Relaxed structures: NaAgCl6

One point defect at a time was put into NaAgCl6: Cl vacancy (3-fold site); Na interstitial; Li interstitial. The perfect cell has 32 atoms. Its lattice was held, and the atoms relaxed.

NaAgCl6 (P-1), relaxed in rVV10:
{"group": "P-1", "cell": {"a": 4.083, "b": 6.804, "c": 8.148, "alpha": 94.96, "beta": 101.64, "gamma": 90.29}, "sites": [["Ag", "1e", 0.5, 0.5, 0], ["Cl", "2i", 0.0532, 0.3281, 0.8064], ["Cl", "2i", 0.3956, 0.0986, 0.5779], ["Cl", "2i", 0.4265, 0.7735, 0.8351], ["Na", "1a", 0, 0, 0]]}

A neutral Cl vacancy (3-fold site) in NaAgCl6 (P-1), 32-atom cell, spin-polarized, relaxed in rVV10:
31
Lattice="1.6611 -5.8902 -8.102 -6.6885 0.724 -7.8086 7.9766 6.986 -0.0131" pbc="T T T"
Cl -2.925 -3.796 -14.683
Cl 0.677 0.769 -12.611
Cl 4.838 0.83 -12.639
Cl -0.474 1.952 -11.365
Cl 3.688 1.963 -11.321
Cl 2.092 -3.546 -9.591
Cl -2.083 -3.455 -9.503
Cl 1.936 3.296 -9.488
Cl 3.485 -0.484 -9.36
Cl -0.537 -0.473 -9.324
Ag 3.605 -2.486 -8.093
Na -2.524 0.955 -8.053
Ag -0.539 -2.432 -7.987
Na 1.522 0.937 -7.955
Na 5.485 1.019 -8.028
Na 9.487 1.26 -7.965
Ag -0.603 4.385 -7.991
Ag 3.425 4.207 -7.854
Cl -0.534 2.391 -6.706
Cl 7.466 2.574 -6.695
Cl 5.109 -1.45 -6.559
Cl 4.88 5.615 -6.575
Cl 1.015 -1.439 -6.466
Cl 3.523 2.125 -6.461
Cl 0.967 5.374 -6.482
Cl -0.691 0.069 -4.642
Cl 3.435 -0.741 -4.278
Cl -1.869 1.213 -3.387
Cl 2.347 0.213 -2.791
Cl 4.547 2.646 -1.704
Cl 5.951 5.712 -1.38

A neutral Na interstitial in NaAgCl6 (P-1), 32-atom cell, spin-polarized, relaxed in rVV10:
33
Lattice="1.6611 -5.8902 -8.102 -6.6885 0.724 -7.8086 7.9766 6.986 -0.0131" pbc="T T T"
Cl -3.01 -3.713 -14.611
Cl -1.556 -0.714 -14.319
Cl 0.72 0.637 -12.518
Na -5.019 -2.039 -11.734
Cl 3.717 1.947 -11.424
Cl -0.41 1.857 -11.286
Cl 2.095 -3.428 -9.624
Cl 1.911 3.347 -9.602
Cl -1.989 -3.604 -9.506
Cl -2.16 3.211 -9.38
Cl -4.633 -0.592 -9.268
Cl 3.555 -0.423 -9.346
Cl -0.587 -0.532 -9.223
Ag 3.628 -2.431 -8.086
Na 1.494 0.928 -8.032
Na 5.581 1.003 -7.957
Ag 3.431 4.355 -7.95
Ag -0.468 -2.552 -7.938
Ag -0.64 4.259 -7.865
Na -2.585 0.814 -7.843
Cl 3.509 2.309 -6.687
Cl 7.679 2.412 -6.665
Cl -0.507 2.261 -6.592
Cl 1.082 -1.486 -6.385
Cl 0.896 5.302 -6.365
Cl 4.966 5.398 -6.364
Cl 3.365 -0.095 -4.594
Cl 3.251 6.678 -4.61
Cl -0.726 -0.119 -4.521
Cl 2.239 1.198 -3.415
Cl -1.882 1.041 -3.238
Cl 5.91 5.54 -1.323
Na -0.005 0.008 -0.066

A neutral Li interstitial in NaAgCl6 (P-1), 32-atom cell, spin-polarized, relaxed in rVV10:
33
Lattice="1.6611 -5.8902 -8.102 -6.6885 0.724 -7.8086 7.9766 6.986 -0.0131" pbc="T T T"
Na 3.043 1.812 -15.482
Cl -2.821 -3.696 -14.459
Cl -1.467 -0.661 -14.329
Cl 0.784 0.624 -12.459
Cl 3.798 1.933 -11.346
Cl -0.396 1.793 -11.207
Cl 1.901 3.392 -9.59
Cl -1.905 -3.582 -9.514
Cl 2.145 -3.559 -9.428
Cl 3.548 -0.516 -9.332
Cl -2.099 3.143 -9.292
Cl -0.506 -0.581 -9.183
Cl -4.776 -0.48 -9.144
Na 5.591 0.982 -8.084
Ag 3.694 -2.469 -7.991
Ag -0.435 -2.581 -7.903
Na 1.546 0.865 -7.922
Ag 3.454 4.382 -7.934
Na -2.548 0.779 -7.823
Ag -0.584 4.134 -7.685
Cl 3.596 2.29 -6.742
Cl 7.567 2.4 -6.628
Cl -0.474 2.094 -6.457
Cl 1.091 -1.578 -6.347
Cl 5.02 5.407 -6.348
Cl 0.958 5.153 -6.136
Cl 3.357 -0.063 -4.628
Cl 3.309 6.644 -4.508
Cl -0.613 -0.33 -4.33
Cl 2.292 1.238 -3.444
Cl -1.788 0.947 -3.132
Li 8.022 4.905 -2.582
Cl 6.117 5.455 -1.178
